Relaxed structures: W2S3Se

In W2S3Se, one Se atom in 4 was replaced by P or Cl. All runs used one cell of 24 atoms, in which the atoms and the lattice relaxed.

P substituting for Se in W2S3Se (P3m1), 1 in 4, relaxed in r2SCAN+D3(BJ) (VASP):
{"group": "P3m1", "cell": {"a": 6.412, "c": 12.364}, "sites": [["P", "1a", 0, 0, 0.371], ["S", "1a", 0, 0, 0.1181], ["S", "1c", "2/3", "1/3", 0.6269], ["S", "1c", "2/3", "1/3", 0.8768], ["S", "3d", 0.166, 0.332, 0.6266], ["S", "3d", 0.1669, 0.3338, 0.877], ["S", "3d", 0.5011, 0.0023, 0.1217], ["Se", "3d", 0.001, 0.5005, 0.3821], ["W", "1a", 0, 0, 0.7522], ["W", "1c", "2/3", "1/3", 0.2449], ["W", "3d", 0.0003, 0.5001, 0.7516], ["W", "3d", 0.1642, 0.3284, 0.2444]]}

P substituting for Se in W2S3Se (P3m1), 1 in 4, relaxed in rev-vdW-DF2 (VASP):
{"group": "P3m1", "cell": {"a": 6.416, "c": 12.358}, "sites": [["P", "1a", 0, 0, 0.373], ["S", "1a", 0, 0, 0.117], ["S", "1c", "2/3", "1/3", 0.6254], ["S", "1c", "2/3", "1/3", 0.878], ["S", "3d", 0.1659, 0.3318, 0.6251], ["S", "3d", 0.1669, 0.3338, 0.8782], ["S", "3d", 0.5011, 0.0022, 0.1202], ["Se", "3d", 0.0009, 0.5005, 0.384], ["W", "1a", 0, 0, 0.7521], ["W", "1c", "2/3", "1/3", 0.2448], ["W", "3d", 0.0003, 0.5002, 0.7514], ["W", "3d", 0.1645, 0.329, 0.2444]]}

Cl substituting for Se in W2S3Se (P3m1), 1 in 4, relaxed in r2SCAN+D3(BJ) (VASP):
{"group": "P3m1", "cell": {"a": 6.365, "c": 12.609}, "sites": [["Cl", "1a", 0, 0, 0.3878], ["S", "1a", 0, 0, 0.1109], ["S", "1c", "2/3", "1/3", 0.6287], ["S", "1c", "2/3", "1/3", 0.876], ["S", "3d", 0.0073, 0.5036, 0.1229], ["S", "3d", 0.1667, 0.3333, 0.6289], ["S", "3d", 0.1667, 0.3335, 0.8757], ["Se", "3d", 0.0009, 0.5004, 0.3782], ["W", "1a", 0, 0, 0.7523], ["W", "1c", "2/3", "1/3", 0.2425], ["W", "3d", 0.1568, 0.3135, 0.2426], ["W", "3d", 0.5001, 0.0001, 0.7523]]}
